Relaxed structures: Al2SiO5

In Al2SiO5, one O atom in 20 (next to 1 Si) was replaced by S or As. All runs used one cell of 32 atoms, in which the atoms and the lattice relaxed.

Al2SiO5 (Pnma), relaxed in HSE06:
{"group": "Pnma", "cell": {"a": 7.692, "b": 5.762, "c": 7.499}, "sites": [["Al", "4a", 0, 0, 0], ["Al", "4c", 0.1542, 0.25, 0.3572], ["O", "4c", 0.001, 0.25, 0.522], ["O", "4c", 0.0659, 0.25, 0.1428], ["O", "4c", 0.09, 0.75, 0.1407], ["O", "8d", 0.2235, 0.0141, 0.8746], ["Si", "4c", 0.1594, 0.75, 0.347]]}

Al2SiO5 (Pnma), relaxed in r2SCAN+D3(BJ)-ATM:
{"group": "Pnma", "cell": {"a": 7.658, "b": 5.76, "c": 7.484}, "sites": [["Al", "4a", 0, 0, 0], ["Al", "4c", 0.1554, 0.25, 0.3577], ["O", "4c", 0.0021, 0.25, 0.5236], ["O", "4c", 0.0669, 0.25, 0.1432], ["O", "4c", 0.0915, 0.75, 0.1394], ["O", "8d", 0.2221, 0.0143, 0.8739], ["Si", "4c", 0.16, 0.75, 0.3462]]}

S substituting for O (next to 1 Si) in Al2SiO5 (Pnma), 1 in 20, relaxed in HSE06:
32
Lattice="0 5.8259 0 -0.0704 0 7.651 7.7738 0 -0.0721" pbc="T T T"
Al 7.716 2.937 -0.04
Al 7.716 5.802 -0.04
O 3.671 1.456 0.222
O 5.985 2.974 0.846
O 5.985 5.765 0.846
Si 5.108 4.369 0.993
O 0.493 1.456 1.051
Al 5.094 1.456 1.141
O 0.471 4.369 1.191
Si 1.232 4.369 2.636
O 4.583 4.369 2.563
Al 1.232 1.456 2.689
O 2.165 3.013 2.678
O 2.165 5.725 2.678
O 4.487 1.456 2.764
Al 3.961 2.991 3.684
Al 3.961 5.748 3.684
O 7.713 1.456 3.761
O 0.194 4.369 3.845
O 5.686 0.049 4.647
O 5.686 2.864 4.647
Si 6.555 1.456 4.843
O 3.365 4.369 4.777
S 2.892 1.456 4.923
Al 6.648 4.369 4.869
O 7.066 1.456 6.417
Al 2.636 4.369 6.407
O 7.147 4.369 6.539
Si 2.371 1.456 6.916
O 1.615 2.927 6.892
O 1.615 5.812 6.892
O 3.886 4.369 7.578

S substituting for O (next to 1 Si) in Al2SiO5 (Pnma), 1 in 20, relaxed in PBEsol:
32
Lattice="0 5.8511 0 -0.0735 0 7.6523 7.7778 0 -0.0752" pbc="T T T"
Al 7.718 2.952 -0.043
Al 7.718 5.825 -0.043
O 3.671 1.463 0.214
O 6.001 2.981 0.853
O 6.001 5.795 0.853
O 0.529 1.463 1.038
Si 5.121 4.388 0.994
Al 5.098 1.463 1.139
O 0.468 4.388 1.194
Si 1.242 4.388 2.64
O 4.601 4.388 2.573
Al 1.255 1.463 2.697
O 2.189 3.029 2.664
O 2.189 5.747 2.664
O 4.49 1.463 2.768
O 7.701 1.463 3.736
Al 3.956 3.001 3.684
Al 3.956 5.775 3.684
O 0.211 4.388 3.866
O 5.672 0.049 4.654
O 5.672 2.877 4.654
Si 6.55 1.463 4.837
O 3.361 4.388 4.772
S 2.855 1.463 4.912
Al 6.641 4.388 4.867
O 7.065 1.463 6.419
Al 2.631 4.388 6.401
O 7.128 4.388 6.546
Si 2.344 1.463 6.924
O 1.6 2.952 6.884
O 1.6 5.824 6.884
O 3.887 4.388 7.578

S substituting for O (next to 1 Si) in Al2SiO5 (Pnma), 1 in 20, relaxed in r2SCAN:
32
Lattice="0 5.8295 0 -0.0724 0 7.6528 7.7672 0 -0.0742" pbc="T T T"
Al 7.706 2.939 -0.042
Al 7.706 5.805 -0.042
O 3.665 1.457 0.229
O 5.982 2.976 0.846
O 5.982 5.768 0.846
Si 5.103 4.372 0.992
O 0.489 1.457 1.054
Al 5.094 1.457 1.142
O 0.471 4.372 1.192
Si 1.236 4.372 2.635
O 4.582 4.372 2.564
Al 1.234 1.457 2.687
O 2.172 3.014 2.671
O 2.172 5.73 2.671
O 4.488 1.457 2.765
Al 3.956 2.992 3.683
Al 3.956 5.752 3.683
O 7.705 1.457 3.757
O 0.203 4.372 3.85
O 5.677 0.048 4.646
O 5.677 2.867 4.646
Si 6.546 1.457 4.841
O 3.355 4.372 4.776
S 2.889 1.457 4.927
Al 6.641 4.372 4.867
O 7.054 1.457 6.417
Al 2.625 4.372 6.405
O 7.134 4.372 6.538
Si 2.367 1.457 6.917
O 1.607 2.929 6.895
O 1.607 5.815 6.895
O 3.878 4.372 7.578

S substituting for O (next to 1 Si) in Al2SiO5 (Pnma), 1 in 20, relaxed in r2SCAN+D3(BJ)-ATM:
32
Lattice="0 5.8221 0 -0.0739 0 7.634 7.745 0 -0.0757" pbc="T T T"
Al 7.682 2.936 -0.043
Al 7.682 5.797 -0.043
O 3.65 1.456 0.232
O 5.967 2.971 0.843
O 5.967 5.762 0.843
O 0.495 1.456 1.049
Si 5.089 4.367 0.988
Al 5.08 1.456 1.138
O 0.469 4.367 1.192
Si 1.238 4.367 2.629
O 4.574 4.367 2.558
Al 1.237 1.456 2.681
O 2.173 3.011 2.66
O 2.173 5.723 2.66
O 4.479 1.456 2.759
O 7.681 1.456 3.742
Al 3.944 2.988 3.672
Al 3.944 5.745 3.672
O 0.211 4.367 3.849
O 5.657 0.047 4.634
O 5.657 2.864 4.634
Si 6.524 1.456 4.827
O 3.341 4.367 4.761
S 2.877 1.456 4.915
Al 6.62 4.367 4.854
O 7.029 1.456 6.401
Al 2.611 4.367 6.385
O 7.105 4.367 6.523
Si 2.351 1.456 6.902
O 1.595 2.928 6.874
O 1.595 5.805 6.874
O 3.863 4.367 7.556

As substituting for O (next to 1 Si) in Al2SiO5 (Pnma), 1 in 20, spin-polarized, relaxed in HSE06:
32
Lattice="0 5.7904 0 -0.1182 0 7.5258 7.8448 0 -0.1166" pbc="T T T"
O 3.734 4.343 -0.029
O 5.834 2.917 0.682
O 5.834 5.769 0.682
O 2.937 1.448 0.817
O 0.392 1.448 0.938
Al 4.749 1.448 0.894
Si 5.022 4.343 0.88
O 0.431 4.343 1.284
Al 1.472 1.448 2.371
O 4.608 4.343 2.467
O 4.491 1.448 2.663
Si 1.304 4.343 2.695
O 2.271 3.006 2.777
O 2.271 5.68 2.777
Al 4.069 2.957 3.572
Al 4.069 5.729 3.572
O 0.24 1.448 3.677
O 0.442 4.343 4.025
O 5.942 0.044 4.253
O 5.942 2.851 4.253
Si 6.818 1.448 4.505
O 3.505 4.343 4.725
Al 6.781 4.343 4.691
As 4 1.448 5.726
O 7.088 1.448 6.14
Al 2.467 4.343 6.199
O 6.994 4.343 6.419
O 1.398 2.921 6.605
O 1.398 5.765 6.605
Si 2.105 1.448 6.889
Al 7.51 2.905 7.397
Al 7.51 5.781 7.397

As substituting for O (next to 1 Si) in Al2SiO5 (Pnma), 1 in 20, spin-polarized, relaxed in PBEsol:
32
Lattice="0 5.8106 0 -0.1236 0 7.5127 7.8589 0 -0.1218" pbc="T T T"
O 3.71 4.358 -0.029
O 5.835 2.922 0.669
O 5.835 5.794 0.669
O 2.917 1.453 0.808
O 0.382 1.453 0.949
Al 4.739 1.453 0.863
Si 5.02 4.358 0.866
O 0.411 4.358 1.302
Al 1.508 1.453 2.352
O 4.63 4.358 2.467
O 4.503 1.453 2.642
Si 1.315 4.358 2.704
O 2.296 3.022 2.769
O 2.296 5.693 2.769
Al 4.088 2.962 3.565
Al 4.088 5.754 3.565
O 0.283 1.453 3.686
O 0.494 4.358 4.078
O 5.968 0.045 4.221
O 5.968 2.86 4.221
Si 6.849 1.453 4.489
O 3.545 4.358 4.747
Al 6.803 4.358 4.679
As 3.988 1.453 5.684
O 7.075 1.453 6.137
Al 2.438 4.358 6.169
O 6.974 4.358 6.415
O 1.363 2.937 6.584
O 1.363 5.779 6.584
Si 2.078 1.453 6.849
Al 7.501 2.914 7.391
Al 7.501 5.802 7.391

As substituting for O (next to 1 Si) in Al2SiO5 (Pnma), 1 in 20, spin-polarized, relaxed in r2SCAN:
32
Lattice="0 5.793 0 -0.1298 0 7.5212 7.846 0 -0.1286" pbc="T T T"
O 3.715 4.345 -0.033
O 5.827 2.919 0.67
O 5.827 5.771 0.67
O 2.928 1.448 0.803
Al 4.742 1.448 0.88
Si 5.011 4.345 0.871
O 0.371 1.448 0.957
O 0.424 4.345 1.29
Al 1.473 1.448 2.367
O 4.607 4.345 2.46
O 4.491 1.448 2.65
Si 1.308 4.345 2.696
O 2.276 3.007 2.77
O 2.276 5.682 2.77
Al 4.071 2.956 3.564
Al 4.071 5.733 3.564
O 0.26 1.448 3.695
O 0.46 4.345 4.043
O 5.948 0.043 4.228
O 5.948 2.853 4.228
Si 6.823 1.448 4.493
O 3.502 4.345 4.72
Al 6.786 4.345 4.676
As 3.993 1.448 5.707
O 7.069 1.448 6.132
Al 2.441 4.345 6.181
O 6.979 4.345 6.406
O 1.376 2.919 6.593
O 1.376 5.771 6.593
Si 2.099 1.448 6.86
Al 7.49 2.904 7.389
Al 7.49 5.786 7.389

As substituting for O (next to 1 Si) in Al2SiO5 (Pnma), 1 in 20, spin-polarized, relaxed in r2SCAN+D3(BJ)-ATM:
32
Lattice="0 5.7844 0 -0.132 0 7.4968 7.8271 0 -0.1308" pbc="T T T"
O 3.7 4.338 -0.037
O 5.812 2.913 0.665
O 5.812 5.763 0.665
O 2.913 1.446 0.803
Al 4.728 1.446 0.868
Si 4.997 4.338 0.862
O 0.364 1.446 0.957
O 0.418 4.338 1.292
Al 1.479 1.446 2.355
O 4.598 4.338 2.449
O 4.482 1.446 2.637
Si 1.308 4.338 2.693
O 2.276 3.003 2.762
O 2.276 5.673 2.762
Al 4.066 2.952 3.551
Al 4.066 5.724 3.551
O 0.269 1.446 3.684
O 0.474 4.338 4.048
O 5.936 0.043 4.206
O 5.936 2.849 4.206
Si 6.81 1.446 4.473
O 3.499 4.338 4.705
Al 6.77 4.338 4.658
As 3.98 1.446 5.692
O 7.045 1.446 6.111
Al 2.423 4.338 6.152
O 6.95 4.338 6.385
O 1.362 2.915 6.568
O 1.362 5.761 6.568
Si 2.083 1.446 6.835
Al 7.464 2.899 7.365
Al 7.464 5.778 7.365
